Relaxed structures: InGaP2

Shear strain was applied to InGaP2 between [11-20] and [1-100]. The strain is the decrease of the right angle between them, in hundredths of a radian. Only the atoms relaxed in the strained cells.

InGaP2 (P3m1), +1.5% shear strain between [11-20] and [1-100], relaxed in PBEsol (VASP):
4
Lattice="2.0189 3.467 0 1.9671 -3.4371 0 0 0 -6.593" pbc="T T T"
P 0.015 0 -5.652
Ga 3.982 0.03 -3.296
P 1.989 1.166 -2.561
In 2.002 1.165 -0.016

InGaP2 (P3m1), +3% shear strain between [11-20] and [1-100], relaxed in PBEsol (VASP):
4
Lattice="2.0448 3.4819 0 1.9413 -3.4221 0 0 0 -6.593" pbc="T T T"
P 0.032 -0.002 -5.652
Ga 3.978 0.061 -3.296
P 1.985 1.182 -2.561
In 2.013 1.179 -0.016

InGaP2 (P3m1), +4.5% shear strain between [11-20] and [1-100], relaxed in PBEsol (VASP):
4
Lattice="2.0707 3.4969 0 1.9154 -3.4072 0 0 0 -6.593" pbc="T T T"
P 0.048 -0.003 -5.651
Ga 3.974 0.091 -3.296
P 1.981 1.198 -2.56
In 2.022 1.194 -0.016
